Relaxed structures: Mg2Cd3ZnS6

In Mg2Cd3ZnS6, one Cd atom in 12 (site 1 of 3) was replaced by Cu, Ag or In. All runs used one cell of 48 atoms, in which the atoms and the lattice relaxed.

Mg2Cd3ZnS6 (P3m1), relaxed in r2SCAN:
{"group": "P3m1", "cell": {"a": 4.05, "c": 19.853}, "sites": [["Cd", "1a", 0, 0, 0.1632], ["Cd", "1a", 0, 0, 0.8262], ["Cd", "1c", "2/3", "1/3", 0.3381], ["Mg", "1a", 0, 0, 0.5088], ["Mg", "1c", "2/3", "1/3", 0.9969], ["S", "1a", 0, 0, 0.0352], ["S", "1a", 0, 0, 0.3854], ["S", "1a", 0, 0, 0.6979], ["S", "1c", "2/3", "1/3", 0.2104], ["S", "1c", "2/3", "1/3", 0.5463], ["S", "1c", "2/3", "1/3", 0.8736], ["Zn", "1c", "2/3", "1/3", 0.6639]]}

Mg2Cd3ZnS6 (P3m1), relaxed in PBEsol:
{"group": "P3m1", "cell": {"a": 4.027, "c": 19.706}, "sites": [["Cd", "1b", "1/3", "2/3", 0.3378], ["Cd", "1c", "2/3", "1/3", 0.1636], ["Cd", "1c", "2/3", "1/3", 0.8262], ["Mg", "1b", "1/3", "2/3", 0.9971], ["Mg", "1c", "2/3", "1/3", 0.5086], ["S", "1b", "1/3", "2/3", 0.2102], ["S", "1b", "1/3", "2/3", 0.5467], ["S", "1b", "1/3", "2/3", 0.8729], ["S", "1c", "2/3", "1/3", 0.036], ["S", "1c", "2/3", "1/3", 0.3843], ["S", "1c", "2/3", "1/3", 0.698], ["Zn", "1b", "1/3", "2/3", 0.6646]]}

Mg2Cd3ZnS6 (P3m1), relaxed in r2SCAN+rVV10:
{"group": "P3m1", "cell": {"a": 4.032, "c": 19.797}, "sites": [["Cd", "1b", "1/3", "2/3", 0.338], ["Cd", "1c", "2/3", "1/3", 0.1631], ["Cd", "1c", "2/3", "1/3", 0.8259], ["Mg", "1b", "1/3", "2/3", 0.9969], ["Mg", "1c", "2/3", "1/3", 0.5087], ["S", "1b", "1/3", "2/3", 0.2105], ["S", "1b", "1/3", "2/3", 0.5465], ["S", "1b", "1/3", "2/3", 0.8736], ["S", "1c", "2/3", "1/3", 0.0353], ["S", "1c", "2/3", "1/3", 0.3854], ["S", "1c", "2/3", "1/3", 0.6979], ["Zn", "1b", "1/3", "2/3", 0.6641]]}

Cu substituting for Cd (site 1 of 3) in Mg2Cd3ZnS6 (P3m1), 1 in 12, spin-polarized, relaxed in r2SCAN:
{"group": "P3m1", "cell": {"a": 8.049, "c": 19.812}, "sites": [["Cd", "1a", 0, 0, 0.8365], ["Cd", "1b", "1/3", "2/3", 0.6627], ["Cd", "3d", 0.3345, 0.1673, 0.6618], ["Cd", "3d", 0.5005, 0.0009, 0.839], ["Cd", "3d", 0.5014, 0.0029, 0.1731], ["Cu", "1a", 0, 0, 0.1743], ["Mg", "1a", 0, 0, 0.491], ["Mg", "1b", "1/3", "2/3", 0.0037], ["Mg", "3d", 0.3292, 0.1646, 0.0067], ["Mg", "3d", 0.5002, 0.0004, 0.4895], ["S", "1a", 0, 0, 0.2933], ["S", "1a", 0, 0, 0.6146], ["S", "1a", 0, 0, 0.9643], ["S", "1b", "1/3", "2/3", 0.1264], ["S", "1b", "1/3", "2/3", 0.4521], ["S", "1b", "1/3", "2/3", 0.791], ["S", "3d", 0.0007, 0.5003, 0.6135], ["S", "3d", 0.3084, 0.1542, 0.1308], ["S", "3d", 0.3318, 0.1659, 0.4515], ["S", "3d", 0.3346, 0.1673, 0.7898], ["S", "3d", 0.5001, 0.0002, 0.3009], ["S", "3d", 0.5012, 0.0024, 0.9673], ["Zn", "1b", "1/3", "2/3", 0.3342], ["Zn", "3d", 0.3274, 0.1637, 0.3333]]}

Cu substituting for Cd (site 1 of 3) in Mg2Cd3ZnS6 (P3m1), 1 in 12, spin-polarized, relaxed in PBEsol:
{"group": "P3m1", "cell": {"a": 7.997, "c": 19.673}, "sites": [["Cd", "1a", 0, 0, 0.8362], ["Cd", "1b", "1/3", "2/3", 0.6633], ["Cd", "3d", 0.3346, 0.1673, 0.6623], ["Cd", "3d", 0.5005, 0.001, 0.8387], ["Cd", "3d", 0.5019, 0.0038, 0.1728], ["Cu", "1a", 0, 0, 0.1748], ["Mg", "1a", 0, 0, 0.4914], ["Mg", "1b", "1/3", "2/3", 0.0032], ["Mg", "3d", 0.3292, 0.1646, 0.0068], ["Mg", "3d", 0.5002, 0.0004, 0.4898], ["S", "1a", 0, 0, 0.2926], ["S", "1a", 0, 0, 0.6156], ["S", "1a", 0, 0, 0.9637], ["S", "1b", "1/3", "2/3", 0.1269], ["S", "1b", "1/3", "2/3", 0.4515], ["S", "1b", "1/3", "2/3", 0.7912], ["S", "3d", 0.0008, 0.5004, 0.6145], ["S", "3d", 0.3072, 0.1536, 0.1318], ["S", "3d", 0.3318, 0.1659, 0.4509], ["S", "3d", 0.3346, 0.1673, 0.7899], ["S", "3d", 0.5001, 0.0003, 0.3006], ["S", "3d", 0.5014, 0.0028, 0.9666], ["Zn", "1b", "1/3", "2/3", 0.3335], ["Zn", "3d", 0.327, 0.1635, 0.3327]]}

Cu substituting for Cd (site 1 of 3) in Mg2Cd3ZnS6 (P3m1), 1 in 12, spin-polarized, relaxed in r2SCAN+rVV10:
{"group": "P3m1", "cell": {"a": 8.012, "c": 19.755}, "sites": [["Cd", "1a", 0, 0, 0.8365], ["Cd", "1b", "1/3", "2/3", 0.6631], ["Cd", "3d", 0.3347, 0.1673, 0.662], ["Cd", "3d", 0.5005, 0.001, 0.8393], ["Cd", "3d", 0.5017, 0.0033, 0.1731], ["Cu", "1a", 0, 0, 0.1748], ["Mg", "1a", 0, 0, 0.491], ["Mg", "1b", "1/3", "2/3", 0.0038], ["Mg", "3d", 0.3291, 0.1646, 0.0069], ["Mg", "3d", 0.5002, 0.0003, 0.4895], ["S", "1a", 0, 0, 0.2933], ["S", "1a", 0, 0, 0.6146], ["S", "1a", 0, 0, 0.9641], ["S", "1b", "1/3", "2/3", 0.1264], ["S", "1b", "1/3", "2/3", 0.4518], ["S", "1b", "1/3", "2/3", 0.791], ["S", "3d", 0.0008, 0.5004, 0.6134], ["S", "3d", 0.3079, 0.1539, 0.1309], ["S", "3d", 0.3318, 0.1659, 0.4513], ["S", "3d", 0.3348, 0.1674, 0.7896], ["S", "3d", 0.5002, 0.0003, 0.3009], ["S", "3d", 0.5013, 0.0026, 0.9673], ["Zn", "1b", "1/3", "2/3", 0.3339], ["Zn", "3d", 0.3274, 0.1637, 0.3331]]}

Ag substituting for Cd (site 1 of 3) in Mg2Cd3ZnS6 (P3m1), 1 in 12, spin-polarized, relaxed in r2SCAN:
{"group": "P3m1", "cell": {"a": 8.072, "c": 19.915}, "sites": [["Ag", "1a", 0, 0, 0.1749], ["Cd", "1a", 0, 0, 0.837], ["Cd", "1b", "1/3", "2/3", 0.6621], ["Cd", "3d", 0.333, 0.1665, 0.6618], ["Cd", "3d", 0.5001, 0.0002, 0.8369], ["Cd", "3d", 0.5003, 0.0007, 0.1747], ["Mg", "1a", 0, 0, 0.4905], ["Mg", "1b", "1/3", "2/3", 0.0032], ["Mg", "3d", 0.0001, 0.5001, 0.4913], ["Mg", "3d", 0.3333, 0.1666, 0.0032], ["S", "1a", 0, 0, 0.3022], ["S", "1a", 0, 0, 0.614], ["S", "1a", 0, 0, 0.9644], ["S", "1b", "1/3", "2/3", 0.1264], ["S", "1b", "1/3", "2/3", 0.4531], ["S", "1b", "1/3", "2/3", 0.7895], ["S", "3d", 0, 0.5, 0.9645], ["S", "3d", 0.0002, 0.5001, 0.6145], ["S", "3d", 0.3301, 0.1651, 0.1265], ["S", "3d", 0.3333, 0.1666, 0.7893], ["S", "3d", 0.3341, 0.167, 0.4536], ["S", "3d", 0.5001, 0.0003, 0.3019], ["Zn", "1b", "1/3", "2/3", 0.3357], ["Zn", "3d", 0.3293, 0.1646, 0.3362]]}

Ag substituting for Cd (site 1 of 3) in Mg2Cd3ZnS6 (P3m1), 1 in 12, spin-polarized, relaxed in PBEsol:
{"group": "P3m1", "cell": {"a": 8.023, "c": 19.759}, "sites": [["Ag", "1a", 0, 0, 0.1745], ["Cd", "1a", 0, 0, 0.8368], ["Cd", "1b", "1/3", "2/3", 0.6626], ["Cd", "3d", 0.333, 0.1665, 0.6622], ["Cd", "3d", 0.5001, 0.0002, 0.8367], ["Cd", "3d", 0.5008, 0.0017, 0.1744], ["Mg", "1a", 0, 0, 0.4906], ["Mg", "1b", "1/3", "2/3", 0.0031], ["Mg", "3d", 0.0002, 0.5001, 0.4914], ["Mg", "3d", 0.3332, 0.1666, 0.0035], ["S", "1a", 0, 0, 0.301], ["S", "1a", 0, 0, 0.6149], ["S", "1a", 0, 0, 0.9639], ["S", "1b", "1/3", "2/3", 0.1272], ["S", "1b", "1/3", "2/3", 0.4526], ["S", "1b", "1/3", "2/3", 0.7898], ["S", "3d", 0.0002, 0.5001, 0.6154], ["S", "3d", 0.3283, 0.1642, 0.1276], ["S", "3d", 0.3332, 0.1666, 0.7895], ["S", "3d", 0.334, 0.167, 0.453], ["S", "3d", 0.5001, 0.0001, 0.964], ["S", "3d", 0.5002, 0.0003, 0.3017], ["Zn", "1b", "1/3", "2/3", 0.3349], ["Zn", "3d", 0.3291, 0.1646, 0.3353]]}

Ag substituting for Cd (site 1 of 3) in Mg2Cd3ZnS6 (P3m1), 1 in 12, spin-polarized, relaxed in r2SCAN+rVV10:
{"group": "P3m1", "cell": {"a": 8.034, "c": 19.86}, "sites": [["Ag", "1a", 0, 0, 0.1754], ["Cd", "1a", 0, 0, 0.8371], ["Cd", "1b", "1/3", "2/3", 0.6624], ["Cd", "3d", 0.3329, 0.1665, 0.662], ["Cd", "3d", 0.5001, 0.0002, 0.8371], ["Cd", "3d", 0.5004, 0.0009, 0.1748], ["Mg", "1a", 0, 0, 0.4904], ["Mg", "1b", "1/3", "2/3", 0.0033], ["Mg", "3d", 0.0002, 0.5001, 0.4913], ["Mg", "3d", 0.3332, 0.1666, 0.0034], ["S", "1a", 0, 0, 0.3021], ["S", "1a", 0, 0, 0.6138], ["S", "1a", 0, 0, 0.9643], ["S", "1b", "1/3", "2/3", 0.1263], ["S", "1b", "1/3", "2/3", 0.4529], ["S", "1b", "1/3", "2/3", 0.7894], ["S", "3d", 0, 0.5, 0.9644], ["S", "3d", 0.0002, 0.5001, 0.6144], ["S", "3d", 0.3296, 0.1648, 0.1265], ["S", "3d", 0.3333, 0.1666, 0.7891], ["S", "3d", 0.3341, 0.1671, 0.4534], ["S", "3d", 0.5002, 0.0004, 0.3019], ["Zn", "1b", "1/3", "2/3", 0.3355], ["Zn", "3d", 0.3295, 0.1647, 0.336]]}

In substituting for Cd (site 1 of 3) in Mg2Cd3ZnS6 (P3m1), 1 in 12, spin-polarized, relaxed in r2SCAN:
{"group": "P3m1", "cell": {"a": 8.113, "c": 19.94}, "sites": [["Cd", "1a", 0, 0, 0.8367], ["Cd", "1b", "1/3", "2/3", 0.6617], ["Cd", "3d", 0.0004, 0.5002, 0.8354], ["Cd", "3d", 0.0015, 0.5008, 0.1747], ["Cd", "3d", 0.3322, 0.1661, 0.6619], ["In", "1a", 0, 0, 0.1739], ["Mg", "1a", 0, 0, 0.4908], ["Mg", "1b", "1/3", "2/3", 0.0022], ["Mg", "3d", 0.0004, 0.5002, 0.4927], ["Mg", "3d", 0.3356, 0.1678, 0.0005], ["S", "1a", 0, 0, 0.3074], ["S", "1a", 0, 0, 0.614], ["S", "1a", 0, 0, 0.9648], ["S", "1b", "1/3", "2/3", 0.1259], ["S", "1b", "1/3", "2/3", 0.4541], ["S", "1b", "1/3", "2/3", 0.7889], ["S", "3d", 0.0013, 0.5006, 0.9633], ["S", "3d", 0.3327, 0.1663, 0.7894], ["S", "3d", 0.3351, 0.1675, 0.4549], ["S", "3d", 0.3395, 0.1697, 0.1242], ["S", "3d", 0.5001, 0.0002, 0.6153], ["S", "3d", 0.5002, 0.0003, 0.3023], ["Zn", "1b", "1/3", "2/3", 0.337], ["Zn", "3d", 0.336, 0.168, 0.3381]]}

In substituting for Cd (site 1 of 3) in Mg2Cd3ZnS6 (P3m1), 1 in 12, spin-polarized, relaxed in PBEsol:
{"group": "P3m1", "cell": {"a": 8.076, "c": 19.751}, "sites": [["Cd", "1a", 0, 0, 0.8365], ["Cd", "1b", "1/3", "2/3", 0.6616], ["Cd", "3d", 0.0006, 0.5003, 0.835], ["Cd", "3d", 0.0027, 0.5013, 0.1751], ["Cd", "3d", 0.3324, 0.1662, 0.6622], ["In", "1a", 0, 0, 0.1731], ["Mg", "1a", 0, 0, 0.4912], ["Mg", "1b", "1/3", "2/3", 0.0018], ["Mg", "3d", 0.0002, 0.5001, 0.4925], ["Mg", "3d", 0.3358, 0.1679, 0.0005], ["S", "1a", 0, 0, 0.3053], ["S", "1a", 0, 0, 0.6154], ["S", "1a", 0, 0, 0.9648], ["S", "1b", "1/3", "2/3", 0.1265], ["S", "1b", "1/3", "2/3", 0.4539], ["S", "1b", "1/3", "2/3", 0.7891], ["S", "3d", 0, 0.5, 0.3025], ["S", "3d", 0.0012, 0.5006, 0.9629], ["S", "3d", 0.3326, 0.1663, 0.7899], ["S", "3d", 0.3343, 0.1671, 0.4541], ["S", "3d", 0.34, 0.17, 0.1257], ["S", "3d", 0.5003, 0.0005, 0.6163], ["Zn", "1b", "1/3", "2/3", 0.3364], ["Zn", "3d", 0.3364, 0.1682, 0.3368]]}

In substituting for Cd (site 1 of 3) in Mg2Cd3ZnS6 (P3m1), 1 in 12, spin-polarized, relaxed in r2SCAN+rVV10:
{"group": "P3m1", "cell": {"a": 8.076, "c": 19.885}, "sites": [["Cd", "1a", 0, 0, 0.8368], ["Cd", "1b", "1/3", "2/3", 0.6618], ["Cd", "3d", 0.0005, 0.5003, 0.8355], ["Cd", "3d", 0.0015, 0.5008, 0.175], ["Cd", "3d", 0.3322, 0.1661, 0.6621], ["In", "1a", 0, 0, 0.1741], ["Mg", "1a", 0, 0, 0.4908], ["Mg", "1b", "1/3", "2/3", 0.0023], ["Mg", "3d", 0.0005, 0.5002, 0.4928], ["Mg", "3d", 0.3357, 0.1678, 0.0005], ["S", "1a", 0, 0, 0.3074], ["S", "1a", 0, 0, 0.614], ["S", "1a", 0, 0, 0.9648], ["S", "1b", "1/3", "2/3", 0.1259], ["S", "1b", "1/3", "2/3", 0.4539], ["S", "1b", "1/3", "2/3", 0.7888], ["S", "3d", 0.0014, 0.5007, 0.9632], ["S", "3d", 0.3327, 0.1663, 0.7893], ["S", "3d", 0.3351, 0.1676, 0.4547], ["S", "3d", 0.3394, 0.1697, 0.1241], ["S", "3d", 0.5001, 0.0003, 0.6153], ["S", "3d", 0.5002, 0.0003, 0.3023], ["Zn", "1b", "1/3", "2/3", 0.3368], ["Zn", "3d", 0.3361, 0.168, 0.3379]]}
